Relaxed structures: Nb2Co3Ge

Films of Nb2Co3Ge with (10-10) faces were cut to different thicknesses. Each has the bulk's composition, and bare surfaces. Indices refer to the conventional cell of the ordered crystal (P63/mmc). The in-plane lattice was held at the bulk's, and all atoms relaxed.

The (10-10) surface of Nb2Co3Ge (P63/mmc), 4.2 Å film, relaxed in r2SCAN (VASP):
12
Lattice="4.8545 0 0 0 7.5963 0 0 0 15.885" pbc="T T F"
Co 2.427 1.899 6.475
Nb 0 0.394 6.747
Nb 0 3.404 6.747
Co 1.162 5.697 7.382
Co 3.693 5.697 7.382
Ge 2.427 0 7.943
Ge 2.427 3.798 7.943
Co 1.162 1.899 8.503
Co 3.693 1.899 8.503
Nb 0 4.192 9.138
Nb 0 7.202 9.138
Co 2.427 5.697 9.41

The (10-10) surface of Nb2Co3Ge (P63/mmc), 4.2 Å film, relaxed in PBEsol (GPAW):
12
Lattice="4.8425 0 0 0 7.5604 0 0 0 15.885" pbc="T T F"
Co 2.421 1.89 6.475
Nb 0 0.422 6.748
Nb 0 3.358 6.748
Co 1.152 5.67 7.367
Co 3.69 5.67 7.367
Ge 2.421 0 7.943
Ge 2.421 3.78 7.943
Co 1.152 1.89 8.518
Co 3.69 1.89 8.518
Nb 0 4.202 9.137
Nb 0 7.139 9.137
Co 2.421 5.67 9.41

The (10-10) surface of Nb2Co3Ge (P63/mmc), 8.4 Å film, relaxed in r2SCAN (VASP):
24
Lattice="4.8545 0 0 0 7.5963 0 0 0 20.0736" pbc="T T F"
Co 2.427 1.899 6.5
Nb 0 0.681 6.609
Nb 0 3.117 6.609
Co 1.098 5.697 7.373
Co 3.757 5.697 7.373
Ge 2.427 3.821 7.838
Ge 2.427 7.574 7.838
Co 1.203 1.899 8.641
Co 3.651 1.899 8.641
Nb 0 4.246 9.331
Nb 0 7.149 9.331
Co 2.427 5.697 9.402
Nb 2.427 0.448 10.742
Co 0 1.899 10.671
Nb 2.427 3.351 10.742
Co 1.224 5.697 11.433
Co 3.631 5.697 11.433
Ge 0 0.023 12.235
Ge 0 3.775 12.235
Co 1.329 1.899 12.701
Co 3.525 1.899 12.701
Nb 2.427 4.479 13.465
Nb 2.427 6.915 13.465
Co 0 5.697 13.573

The (10-10) surface of Nb2Co3Ge (P63/mmc), 8.4 Å film, relaxed in PBEsol (GPAW):
24
Lattice="4.8425 0 0 0 7.5604 0 0 0 20.0736" pbc="T T F"
Co 2.421 1.89 6.496
Nb 0 0.659 6.641
Nb 0 3.121 6.641
Co 1.101 5.67 7.367
Co 3.742 5.67 7.367
Ge 2.421 3.798 7.845
Ge 2.421 7.543 7.845
Co 1.195 1.89 8.645
Co 3.648 1.89 8.645
Nb 0 4.228 9.338
Nb 0 7.112 9.338
Co 2.421 5.67 9.402
Nb 2.421 0.448 10.736
Co 0 1.89 10.672
Nb 2.421 3.332 10.736
Co 1.226 5.67 11.428
Co 3.616 5.67 11.428
Ge 0 0.017 12.229
Ge 0 3.763 12.229
Co 1.321 1.89 12.707
Co 3.522 1.89 12.707
Nb 2.421 4.44 13.432
Nb 2.421 6.901 13.432
Co 0 5.67 13.577

The (10-10) surface of Nb2Co3Ge (P63/mmc), 12.6 Å film, relaxed in r2SCAN (VASP):
36
Lattice="4.8545 0 0 0 7.5963 0 0 0 24.2621" pbc="T T F"
Co 2.427 1.899 6.507
Nb 0 0.679 6.606
Nb 0 3.119 6.606
Co 1.103 5.697 7.351
Co 3.751 5.697 7.351
Ge 2.427 3.821 7.838
Ge 2.427 7.573 7.838
Co 1.201 1.899 8.646
Co 3.654 1.899 8.646
Nb 0 4.259 9.307
Nb 0 7.135 9.307
Co 2.427 5.697 9.394
Nb 2.427 0.459 10.724
Co 0 1.899 10.674
Nb 2.427 3.339 10.724
Co 1.252 5.697 11.435
Co 3.603 5.697 11.435
Ge 0 0 12.131
Ge 0 3.798 12.131
Co 1.252 1.899 12.828
Co 3.603 1.899 12.828
Nb 2.427 4.258 13.538
Nb 2.427 7.137 13.538
Co 0 5.697 13.588
Co 2.427 1.899 14.868
Nb 0 0.461 14.955
Nb 0 3.337 14.955
Co 1.201 5.697 15.616
Co 3.654 5.697 15.616
Ge 2.427 0.023 16.424
Ge 2.427 3.775 16.424
Co 1.103 1.899 16.911
Co 3.751 1.899 16.911
Nb 0 4.477 17.656
Nb 0 6.917 17.656
Co 2.427 5.697 17.755

The (10-10) surface of Nb2Co3Ge (P63/mmc), 12.6 Å film, relaxed in PBEsol (GPAW):
36
Lattice="4.8425 0 0 0 7.5604 0 0 0 24.2621" pbc="T T F"
Co 2.421 1.89 6.505
Nb 0 0.651 6.649
Nb 0 3.129 6.649
Co 1.105 5.67 7.349
Co 3.738 5.67 7.349
Ge 2.421 3.799 7.853
Ge 2.421 7.542 7.853
Co 1.194 1.89 8.652
Co 3.649 1.89 8.652
Nb 0 4.241 9.328
Nb 0 7.099 9.328
Co 2.421 5.67 9.398
Nb 2.421 0.456 10.733
Co 0 1.89 10.675
Nb 2.421 3.324 10.733
Co 1.252 5.67 11.434
Co 3.591 5.67 11.434
Ge 0 0 12.131
Ge 0 3.78 12.131
Co 1.252 1.89 12.828
Co 3.591 1.89 12.828
Nb 2.421 4.236 13.529
Nb 2.421 7.104 13.529
Co 0 5.67 13.587
Nb 0 0.461 14.934
Co 2.421 1.89 14.864
Nb 0 3.319 14.934
Co 1.194 5.67 15.61
Co 3.649 5.67 15.61
Ge 2.421 0.018 16.409
Ge 2.421 3.762 16.409
Co 1.105 1.89 16.913
Co 3.738 1.89 16.913
Nb 0 4.431 17.613
Nb 0 6.909 17.613
Co 2.421 5.67 17.757
